Relaxed structures: InAlP2

The amount of Zn in InAlP2 was varied, by putting it in place of one Al atom in cells of 36 and 16 atoms. In each cell the atoms and the lattice relaxed.

Zn substituting for Al in InAlP2 (P3m1), 11.1% Zn, relaxed in PBEsol (Quantum ESPRESSO):
{"group": "R3m", "cell": {"a": 11.957, "c": 19.765}, "sites": [["Al", "3a", 0, 0, 0.2215], ["Al", "3a", 0, 0, 0.555], ["Al", "18c", 0.0023, 0.3339, 0.5544], ["In", "9b", 0.22, 0.11, 0.0576], ["In", "9b", 0.2219, 0.4437, 0.0568], ["In", "9b", 0.2221, 0.4441, 0.3918], ["P", "3a", 0, 0, 0.0066], ["P", "3a", 0, 0, 0.3413], ["P", "3a", 0, 0, 0.6749], ["P", "9b", 0.2213, 0.1107, 0.8524], ["P", "9b", 0.2218, 0.4436, 0.8527], ["P", "9b", 0.2221, 0.4443, 0.1854], ["P", "18c", 0.0001, 0.3341, 0.341], ["Zn", "3a", 0, 0, 0.8877]]}

Zn substituting for Al in InAlP2 (P3m1), 25% Zn, relaxed in PBEsol (Quantum ESPRESSO):
16
Lattice="-3.9639 0.0076 -6.5961 3.9639 0.0076 -6.5961 3.9639 -6.9003 0.008" pbc="T T T"
P 3.964 -4.588 -10.867
P 1.992 -1.131 -10.85
In 2.005 -5.737 -9.816
In 0 -2.282 -9.849
P 1.967 -5.737 -7.299
P 5.961 -5.737 -7.299
P 0 -2.311 -7.325
P 3.964 -2.292 -7.3
Zn 0 -4.583 -6.622
Al 3.964 -4.615 -6.618
Al -1.953 -1.127 -6.636
Al 1.953 -1.127 -6.636
P 1.972 -1.139 -4.254
P 3.964 -4.602 -4.236
In 1.959 -5.744 -3.22
In 0 -2.321 -3.243
